Relaxed structures: In5AlN6

In In5AlN6, one N atom in 12 (site 3 of 4) was replaced by C or Se. All runs used one cell of 24 atoms, in which the atoms and the lattice relaxed.

C substituting for N (site 3 of 4) in In5AlN6 (R3), 1 in 12, spin-polarized, relaxed in PBE (VASP):
24
Lattice="-6.0565 0 0 3.0283 -5.2451 0 3.0283 -1.7484 11.4504" pbc="T T T"
In -2.062 -3.509 0.002
In -5.037 -1.705 0.002
In -1.986 -0.031 0.002
N 0 -3.497 0.636
N -3.028 -1.748 0.743
N 3.028 -5.245 0.894
Al 3.028 -5.245 2.83
In 0 -3.497 2.811
In -3.028 -1.748 2.89
N 1.204 -5.234 3.476
N -2.106 -3.671 3.476
N 0.902 -1.586 3.476
In 1.026 -5.193 5.671
In -1.982 -3.537 5.671
In 0.956 -1.76 5.671
N -3.028 -1.748 6.335
N 3.028 -5.245 6.473
C 0 -3.497 6.63
In -3.028 -1.748 8.533
In 3.028 -5.245 8.647
Al 0 -3.497 8.653
N 0.901 -5.11 9.258
N -1.847 -3.47 9.258
N 0.946 -1.91 9.258

Se substituting for N (site 3 of 4) in In5AlN6 (R3), 1 in 12, relaxed in PBE (VASP):
24
Lattice="-6.1635 0 0 3.0817 -5.3377 0 3.0817 -1.7792 11.7048" pbc="T T T"
In 1.063 -5.325 0.049
In -2.062 -3.596 0.049
In 0.998 -1.754 0.049
N 0 -3.558 0.724
N -3.082 -1.779 0.667
N 3.082 -5.338 0.897
Al 3.082 -5.338 2.817
In -3.082 -1.779 2.82
In 0 -3.558 2.917
N 1.244 -5.358 3.477
N -2.181 -3.736 3.477
N 0.937 -1.581 3.477
In 1.212 -5.604 5.643
In -2.377 -3.585 5.643
In 1.166 -1.486 5.643
N 3.082 -5.338 6.645
N -3.082 -1.779 6.551
Se 0 -3.558 6.727
In -3.082 -1.779 8.791
In 3.082 -5.338 8.857
Al 0 -3.558 9.241
N 0.932 -5.208 9.536
N -1.895 -3.541 9.536
N 0.963 -1.927 9.536
